Monoclinic ZrWSnS6 from first principles

This crystal was built from ZrTaSnS6 (Cm; itself made from SnS2 by substitution) by replacing Ta by W.

How was it computed?
The geometry is from r2SCAN+D3(BJ) (VASP, 450 eV cutoff) under symmetry constraints.

Computing times, on virtual CPUs of a shared Intel Xeon server
Method | k-points | One run
r2SCAN+D3(BJ) (VASP) | 9×9×4 | not given
r2SCAN+D3(BJ) (GPAW) | 9×9×4 | 12 min on 8 CPUs
OFR2 (VASP) | 9×9×4 | not given
One run is the wall time to compute the 9-atom cell from scratch, at fixed geometry with those k-points, plus any analysis of its bands, orbitals and charges, which differs between methods.

A machine-learned potential finds that this structure, once disturbed, distorts and gains at least 19 meV per atom. The formation energy's elemental references include the S8 molecule. The density of states is a broadened average over interpolated bands, and can be 20% or more from the value at the Fermi level itself.

Where are the atoms?
data_ZrWSnS6
_symmetry_space_group_name_H-M 'Cm'
_symmetry_Int_Tables_number 8
_cell_length_a 13.142
_cell_length_b 3.506
_cell_length_c 8.592
_cell_angle_alpha 90
_cell_angle_beta 104.71
_cell_angle_gamma 90
loop_
_atom_site_label
_atom_site_fract_x
_atom_site_fract_y
_atom_site_fract_z
S1 0.1983 0 0.164
S2 0.8038 0 0.8618
S3 0.8563 0 0.4584
S4 0.488 0 0.2053
S5 0.5264 0 0.7892
S6 0.1285 0 0.5209
Zr1 0.325 0 0.6584
Sn1 0.0053 0 0.9911
W1 0.6683 0 0.3509

What does the calculation predict?
Method | Formation energy (eV/atom) | Volume per atom (Å³) | Density of states at E_F (states/eV per atom)
r2SCAN+D3(BJ) | −0.960 | 21.28 | 0.34

It has no band gap in r2SCAN+D3(BJ), and the states at the Fermi level are mainly W d and S p. With 12×12×5 k-points in place of 9×9×4, r2SCAN+D3(BJ) gives a density of states at E_F of 0.30 states/eV per atom. The hybrid HSE06+D3(BJ) in the program VASP has no result, as it failed a test of convergence.